Relaxed structures: Ir2Ni8Zn

In Ir2Ni8Zn, one Ir atom in 6 was replaced by Ag or Pt. All runs used one cell of 33 atoms, in which the atoms and the lattice relaxed.

Ir2Ni8Zn (C2/m), relaxed in PBEsol:
{"group": "C2/m", "cell": {"a": 12.723, "b": 3.583, "c": 5.665, "beta": 106.3}, "sites": [["Ir", "4i", 0.2245, 0.5, 0.6405], ["Ni", "4i", 0.0446, 0.5, 0.7248], ["Ni", "4i", 0.0886, 0, 0.4542], ["Ni", "4i", 0.1349, 0.5, 0.1796], ["Ni", "4i", 0.1815, 0, 0.9136], ["Zn", "2a", 0, 0, 0]]}

Ir2Ni8Zn (started in C2/m), relaxed in HSE06:
{"group": "P-1", "cell": {"a": 3.591, "b": 5.698, "c": 6.627, "alpha": 106.05, "beta": 105.7, "gamma": 90.03}, "sites": [["Ir", "2i", 0.2777, 0.3594, 0.5555], ["Ni", "2i", 0.0894, 0.4548, 0.1791], ["Ni", "2i", 0.1815, 0.9142, 0.3631], ["Ni", "2i", 0.364, 0.8191, 0.7276], ["Ni", "2i", 0.4556, 0.2749, 0.9113], ["Zn", "1a", 0, 0, 0]]}

Ir2Ni8Zn (started in C2/m), relaxed in HSE03:
{"group": "P-1", "cell": {"a": 3.597, "b": 5.702, "c": 6.631, "alpha": 106.05, "beta": 105.71, "gamma": 90.03}, "sites": [["Ir", "2i", 0.2773, 0.3596, 0.5548], ["Ni", "2i", 0.0894, 0.4545, 0.1789], ["Ni", "2i", 0.1817, 0.9141, 0.3634], ["Ni", "2i", 0.3641, 0.8189, 0.7279], ["Ni", "2i", 0.4555, 0.2748, 0.9111], ["Zn", "1a", 0, 0, 0]]}

Ag substituting for Ir in Ir2Ni8Zn (C2/m), 1 in 6, spin-polarized, relaxed in r2SCAN:
33
Lattice="1.5747 -3.6044 -5.4714 -4.8687 1.8025 -5.4934 6.4442 5.4079 0.0211" pbc="T T T"
Zn 3.158 3.608 -10.914
Ni -1.87 0.033 -9.988
Ni 2.12 1.808 -9.43
Ir -0.33 1.773 -8.987
Ni 3.559 3.602 -8.419
Ni 1.15 3.603 -7.967
Ni 1.174 0.029 -7.942
Ir -1.414 0.03 -7.42
Ir 5.033 1.772 -7.39
Ni 2.583 1.808 -6.978
Ni 2.585 5.4 -6.981
Ni 0.122 -1.81 -6.452
Ni 0.121 1.811 -6.44
Ni -2.439 1.801 -6.035
Ni 4.042 0.006 -5.936
Ni 4.048 3.607 -5.944
Zn 1.583 -0.001 -5.477
Zn 1.584 3.605 -5.478
Ni -0.851 -0.036 -5.021
Ni 5.546 1.802 -4.962
Ni -0.865 3.642 -5.03
Ni 3.034 1.808 -4.491
Ni 2.989 5.372 -4.483
Ni 0.551 -1.813 -3.961
Ni 0.619 1.808 -3.986
Ag -1.872 1.799 -3.566
Ir 4.545 3.638 -3.499
Ni 1.979 0.008 -2.996
Ni 1.98 3.603 -2.979
Ni -0.394 -0.028 -2.459
Ir 3.471 1.807 -1.955
Ni 1.004 1.805 -1.519
Ni 5.012 3.603 -0.961

Ag substituting for Ir in Ir2Ni8Zn (C2/m), 1 in 6, spin-polarized, relaxed in PBEsol:
33
Lattice="1.5755 -3.5881 -5.4422 -4.8039 1.7956 -5.4455 6.3789 5.3831 0.0014" pbc="T T T"
Zn 3.157 3.591 -10.859
Ni -1.809 0.035 -9.929
Ni 2.148 1.8 -9.378
Ir -0.285 1.771 -8.924
Ni 3.551 3.592 -8.371
Ni 1.176 0.03 -7.897
Ni 1.147 3.588 -7.916
Ir -1.387 0.032 -7.382
Ir 4.995 1.766 -7.378
Ni 2.571 1.805 -6.933
Ni 2.568 5.374 -6.939
Ni 0.119 -1.804 -6.407
Ni 0.121 1.802 -6.4
Ni -2.39 1.802 -5.985
Ni 4.024 0.001 -5.914
Ni 4.038 3.589 -5.918
Zn 1.58 0.002 -5.452
Zn 1.585 3.588 -5.446
Ni -0.845 -0.035 -4.988
Ni 5.503 1.795 -4.956
Ni -0.848 3.622 -4.994
Ni 3.037 1.797 -4.466
Ni 2.989 5.349 -4.47
Ni 0.637 1.797 -3.958
Ni 0.574 -1.8 -3.936
Ag -1.841 1.795 -3.534
Ir 4.52 3.612 -3.479
Ni 1.983 0.005 -2.996
Ni 1.983 3.582 -2.968
Ni -0.395 -0.026 -2.445
Ir 3.428 1.796 -1.962
Ni 0.979 1.796 -1.514
Ni 4.945 3.591 -0.972

Pt substituting for Ir in Ir2Ni8Zn (C2/m), 1 in 6, relaxed in r2SCAN:
33
Lattice="1.5933 -3.6019 -5.4584 -4.7857 1.8012 -5.4398 6.3786 5.4027 -0.0187" pbc="T T T"
Zn 3.188 3.601 -10.905
Ni -1.769 0.018 -9.93
Ni 2.182 1.802 -9.412
Ir -0.244 1.793 -8.945
Ni 3.586 3.601 -8.425
Ni 1.196 0.017 -7.917
Ni 1.182 3.601 -7.932
Ir -1.364 0.017 -7.4
Ir 5.015 1.782 -7.416
Ni 2.592 1.805 -6.957
Ni 2.591 5.399 -6.962
Ni 0.149 -1.804 -6.428
Ni 0.155 1.806 -6.429
Ni 4.041 0 -5.939
Ni -2.349 1.802 -5.95
Ni 4.046 3.602 -5.941
Zn 1.595 0 -5.46
Zn 1.598 3.603 -5.46
Ni -0.845 -0.013 -4.987
Ni 5.518 1.8 -4.992
Ni -0.844 3.614 -4.989
Ni 3.034 1.802 -4.484
Ni 3.016 5.385 -4.485
Ni 0.588 -1.804 -3.958
Ni 0.62 1.802 -3.964
Pt -1.828 1.802 -3.506
Ir 4.542 3.609 -3.507
Ni 1.999 0.003 -2.994
Ni 1.999 3.599 -2.987
Ni -0.396 -0.016 -2.455
Ir 3.431 1.803 -1.973
Ni 0.996 1.802 -1.508
Ni 4.944 3.6 -0.993

Pt substituting for Ir in Ir2Ni8Zn (C2/m), 1 in 6, relaxed in PBEsol:
33
Lattice="1.5819 -3.5882 -5.4414 -4.7845 1.7942 -5.4325 6.3661 5.382 -0.0089" pbc="T T T"
Zn 3.166 3.588 -10.872
Ni -1.779 0.018 -9.906
Ni 2.161 1.796 -9.381
Ir -0.264 1.787 -8.92
Ni 3.568 3.587 -8.395
Ni 1.181 0.016 -7.898
Ni 1.168 3.587 -7.912
Ir -1.366 0.017 -7.384
Ir 5 1.776 -7.391
Ni 2.58 1.797 -6.936
Ni 2.579 5.379 -6.942
Ni 0.14 -1.797 -6.411
Ni 0.144 1.798 -6.411
Ni 4.028 0 -5.917
Ni -2.349 1.795 -5.936
Ni 4.032 3.588 -5.918
Zn 1.583 0 -5.443
Zn 1.586 3.589 -5.443
Ni -0.854 -0.012 -4.974
Ni 5.498 1.793 -4.971
Ni -0.853 3.6 -4.976
Ni 3.021 1.795 -4.468
Ni 3.004 5.365 -4.47
Ni 0.608 1.795 -3.95
Ni 0.579 -1.797 -3.944
Pt -1.837 1.795 -3.498
Ir 4.521 3.594 -3.488
Ni 1.991 0.003 -2.979
Ni 1.991 3.585 -2.972
Ni -0.401 -0.015 -2.453
Ir 3.427 1.796 -1.964
Ni 0.995 1.795 -1.504
Ni 4.934 3.587 -0.982

Pt substituting for Ir in Ir2Ni8Zn (C2/m), 1 in 6, relaxed in HSE06:
33
Lattice="1.6047 -3.602 -5.4632 -4.7788 1.802 -5.4332 6.3848 5.4056 -0.032" pbc="T T T"
Zn 3.21 3.603 -10.919
Ni -1.737 0.014 -9.926
Ni 2.203 1.805 -9.424
Ir -0.2 1.796 -8.936
Ni 3.626 3.604 -8.432
Ni 1.201 0.029 -7.93
Ni 1.19 3.607 -7.947
Ir -1.369 0.018 -7.403
Ir 5.013 1.782 -7.429
Ni 2.606 1.808 -6.967
Ni 2.604 5.399 -6.977
Ni 0.146 -1.805 -6.438
Ni 0.158 1.815 -6.429
Ni 4.06 3.606 -5.95
Ni 4.053 0.003 -5.946
Ni -2.336 1.801 -5.949
Zn 1.607 -0.001 -5.466
Zn 1.612 3.61 -5.465
Ni -0.839 -0.013 -4.993
Ni 5.517 1.802 -5.008
Ni -0.84 3.618 -4.993
Ni 3.053 1.803 -4.485
Ni 3.043 5.393 -4.489
Ni 0.597 -1.805 -3.968
Ni 0.637 1.803 -3.964
Pt -1.799 1.801 -3.498
Ir 4.581 3.612 -3.512
Ni 2.023 0.002 -2.992
Ni 2.021 3.602 -2.986
Ni -0.398 -0.027 -2.462
Ir 3.412 1.809 -1.98
Ni 0.997 1.805 -1.515
Ni 4.93 3.599 -1.005

Pt substituting for Ir in Ir2Ni8Zn (C2/m), 1 in 6, relaxed in HSE03:
33
Lattice="1.606 -3.6068 -5.4662 -4.7807 1.8045 -5.4356 6.388 5.413 -0.0327" pbc="T T T"
Zn 3.213 3.609 -10.924
Ni -1.739 0.015 -9.931
Ni 2.204 1.807 -9.429
Ir -0.204 1.799 -8.943
Ni 3.626 3.609 -8.437
Ni 1.203 0.027 -7.932
Ni 1.19 3.611 -7.949
Ir -1.366 0.019 -7.408
Ir 5.02 1.785 -7.435
Ni 2.608 1.811 -6.971
Ni 2.606 5.408 -6.979
Ni 0.148 -1.807 -6.441
Ni 0.159 1.815 -6.435
Ni 4.059 0.003 -5.951
Ni -2.335 1.804 -5.951
Ni 4.065 3.611 -5.954
Zn 1.608 -0.001 -5.469
Zn 1.613 3.614 -5.468
Ni -0.84 -0.012 -4.994
Ni 5.522 1.805 -5.011
Ni -0.841 3.622 -4.995
Ni 3.055 1.805 -4.488
Ni 3.043 5.4 -4.491
Ni 0.597 -1.807 -3.969
Ni 0.636 1.806 -3.967
Pt -1.803 1.804 -3.499
Ir 4.577 3.616 -3.514
Ni 2.023 0.002 -2.996
Ni 2.022 3.607 -2.99
Ni -0.399 -0.025 -2.462
Ir 3.42 1.81 -1.983
Ni 0.999 1.806 -1.515
Ni 4.936 3.605 -1.008
